Relaxed structures: Cd6SSe3Te2

In Cd6SSe3Te2, every Cd atom was replaced by Mg, Zn or Hg. Each began in the structure of Cd6SSe3Te2, and the atoms and the lattice relaxed within its symmetry.

Cd6SSe3Te2 (P3m1), relaxed in LDA (CP2K):
{"group": "P3m1", "cell": {"a": 4.334, "c": 21.353}, "sites": [["Cd", "1b", "1/3", "2/3", 0.3279], ["Cd", "1b", "1/3", "2/3", 0.6733], ["Cd", "1b", "1/3", "2/3", 0.9834], ["Cd", "1c", "2/3", "1/3", 0.1668], ["Cd", "1c", "2/3", "1/3", 0.5116], ["Cd", "1c", "2/3", "1/3", 0.8347], ["S", "1b", "1/3", "2/3", 0.866], ["Se", "1b", "1/3", "2/3", 0.2058], ["Se", "1b", "1/3", "2/3", 0.5503], ["Se", "1c", "2/3", "1/3", 0.7117], ["Te", "1c", "2/3", "1/3", 0.0362], ["Te", "1c", "2/3", "1/3", 0.3805]]}

Mg6SSe3Te2 (P3m1), relaxed in PBEsol (VASP):
{"group": "P3m1", "cell": {"a": 4.297, "c": 20.808}, "sites": [["Mg", "1b", "1/3", "2/3", 0.3279], ["Mg", "1b", "1/3", "2/3", 0.6755], ["Mg", "1b", "1/3", "2/3", 0.9801], ["Mg", "1c", "2/3", "1/3", 0.1681], ["Mg", "1c", "2/3", "1/3", 0.5158], ["Mg", "1c", "2/3", "1/3", 0.8352], ["S", "1b", "1/3", "2/3", 0.863], ["Se", "1b", "1/3", "2/3", 0.2041], ["Se", "1b", "1/3", "2/3", 0.5517], ["Se", "1c", "2/3", "1/3", 0.7116], ["Te", "1c", "2/3", "1/3", 0.0338], ["Te", "1c", "2/3", "1/3", 0.3814]]}

Zn6SSe3Te2 (P3m1), relaxed in r2SCAN (VASP):
{"group": "P3m1", "cell": {"a": 4.075, "c": 20.097}, "sites": [["S", "1b", "1/3", "2/3", 0.8674], ["Se", "1b", "1/3", "2/3", 0.2062], ["Se", "1b", "1/3", "2/3", 0.5504], ["Se", "1c", "2/3", "1/3", 0.7121], ["Te", "1c", "2/3", "1/3", 0.0355], ["Te", "1c", "2/3", "1/3", 0.3797], ["Zn", "1b", "1/3", "2/3", 0.3279], ["Zn", "1b", "1/3", "2/3", 0.6729], ["Zn", "1b", "1/3", "2/3", 0.9833], ["Zn", "1c", "2/3", "1/3", 0.1669], ["Zn", "1c", "2/3", "1/3", 0.5111], ["Zn", "1c", "2/3", "1/3", 0.8347]]}

Zn6SSe3Te2 (P3m1), relaxed in PBEsol (VASP):
{"group": "P3m1", "cell": {"a": 4.051, "c": 19.987}, "sites": [["S", "1b", "1/3", "2/3", 0.8671], ["Se", "1b", "1/3", "2/3", 0.2061], ["Se", "1b", "1/3", "2/3", 0.5504], ["Se", "1c", "2/3", "1/3", 0.7123], ["Te", "1c", "2/3", "1/3", 0.0356], ["Te", "1c", "2/3", "1/3", 0.3798], ["Zn", "1b", "1/3", "2/3", 0.3279], ["Zn", "1b", "1/3", "2/3", 0.673], ["Zn", "1b", "1/3", "2/3", 0.983], ["Zn", "1c", "2/3", "1/3", 0.1668], ["Zn", "1c", "2/3", "1/3", 0.5111], ["Zn", "1c", "2/3", "1/3", 0.8351]]}

Zn6SSe3Te2 (P3m1), relaxed in LDA (CP2K):
{"group": "P3m1", "cell": {"a": 4.016, "c": 19.827}, "sites": [["S", "1b", "1/3", "2/3", 0.867], ["Se", "1b", "1/3", "2/3", 0.206], ["Se", "1b", "1/3", "2/3", 0.5506], ["Se", "1c", "2/3", "1/3", 0.7123], ["Te", "1c", "2/3", "1/3", 0.0355], ["Te", "1c", "2/3", "1/3", 0.3799], ["Zn", "1b", "1/3", "2/3", 0.3277], ["Zn", "1b", "1/3", "2/3", 0.6732], ["Zn", "1b", "1/3", "2/3", 0.9828], ["Zn", "1c", "2/3", "1/3", 0.1668], ["Zn", "1c", "2/3", "1/3", 0.5113], ["Zn", "1c", "2/3", "1/3", 0.8351]]}

Hg6SSe3Te2 (P3m1), relaxed in PBEsol (VASP):
{"group": "P3m1", "cell": {"a": 4.4, "c": 21.653}, "sites": [["Hg", "1b", "1/3", "2/3", 0.3284], ["Hg", "1b", "1/3", "2/3", 0.6732], ["Hg", "1b", "1/3", "2/3", 0.9844], ["Hg", "1c", "2/3", "1/3", 0.166], ["Hg", "1c", "2/3", "1/3", 0.51], ["Hg", "1c", "2/3", "1/3", 0.8356], ["S", "1b", "1/3", "2/3", 0.867], ["Se", "1b", "1/3", "2/3", 0.2061], ["Se", "1b", "1/3", "2/3", 0.5497], ["Se", "1c", "2/3", "1/3", 0.712], ["Te", "1c", "2/3", "1/3", 0.0361], ["Te", "1c", "2/3", "1/3", 0.3797]]}

Hg6SSe3Te2 (P3m1), relaxed in LDA (CP2K):
{"group": "P3m1", "cell": {"a": 4.357, "c": 21.48}, "sites": [["Hg", "1b", "1/3", "2/3", 0.3279], ["Hg", "1b", "1/3", "2/3", 0.6734], ["Hg", "1b", "1/3", "2/3", 0.9835], ["Hg", "1c", "2/3", "1/3", 0.1663], ["Hg", "1c", "2/3", "1/3", 0.5108], ["Hg", "1c", "2/3", "1/3", 0.8355], ["S", "1b", "1/3", "2/3", 0.8663], ["Se", "1b", "1/3", "2/3", 0.206], ["Se", "1b", "1/3", "2/3", 0.5502], ["Se", "1c", "2/3", "1/3", 0.7121], ["Te", "1c", "2/3", "1/3", 0.0361], ["Te", "1c", "2/3", "1/3", 0.3802]]}

Hg6SSe3Te2 (P3m1), held on the lattice of Cd6SSe3Te2, relaxed in r2SCAN (VASP):
{"group": "P3m1", "cell": {"a": 4.409, "c": 21.621}, "sites": [["Hg", "1b", "1/3", "2/3", 0.3285], ["Hg", "1b", "1/3", "2/3", 0.6735], ["Hg", "1b", "1/3", "2/3", 0.9843], ["Hg", "1c", "2/3", "1/3", 0.1661], ["Hg", "1c", "2/3", "1/3", 0.5104], ["Hg", "1c", "2/3", "1/3", 0.8356], ["S", "1b", "1/3", "2/3", 0.8665], ["Se", "1b", "1/3", "2/3", 0.206], ["Se", "1b", "1/3", "2/3", 0.5497], ["Se", "1c", "2/3", "1/3", 0.7118], ["Te", "1c", "2/3", "1/3", 0.036], ["Te", "1c", "2/3", "1/3", 0.3798]]}

Hg6SSe3Te2 (P3m1), held on the lattice of Cd6SSe3Te2, relaxed in PBEsol (VASP):
{"group": "P3m1", "cell": {"a": 4.369, "c": 21.449}, "sites": [["Hg", "1b", "1/3", "2/3", 0.3283], ["Hg", "1b", "1/3", "2/3", 0.6735], ["Hg", "1b", "1/3", "2/3", 0.9841], ["Hg", "1c", "2/3", "1/3", 0.1661], ["Hg", "1c", "2/3", "1/3", 0.5103], ["Hg", "1c", "2/3", "1/3", 0.836], ["S", "1b", "1/3", "2/3", 0.8664], ["Se", "1b", "1/3", "2/3", 0.2059], ["Se", "1b", "1/3", "2/3", 0.5497], ["Se", "1c", "2/3", "1/3", 0.712], ["Te", "1c", "2/3", "1/3", 0.036], ["Te", "1c", "2/3", "1/3", 0.3799]]}

Hg6SSe3Te2 (P3m1), held on the lattice of Cd6SSe3Te2, relaxed in LDA (CP2K):
{"group": "P3m1", "cell": {"a": 4.333, "c": 21.355}, "sites": [["Hg", "1b", "1/3", "2/3", 0.3278], ["Hg", "1b", "1/3", "2/3", 0.6736], ["Hg", "1b", "1/3", "2/3", 0.9832], ["Hg", "1c", "2/3", "1/3", 0.1663], ["Hg", "1c", "2/3", "1/3", 0.511], ["Hg", "1c", "2/3", "1/3", 0.8356], ["S", "1b", "1/3", "2/3", 0.8659], ["Se", "1b", "1/3", "2/3", 0.2059], ["Se", "1b", "1/3", "2/3", 0.5503], ["Se", "1c", "2/3", "1/3", 0.7121], ["Te", "1c", "2/3", "1/3", 0.0361], ["Te", "1c", "2/3", "1/3", 0.3805]]}
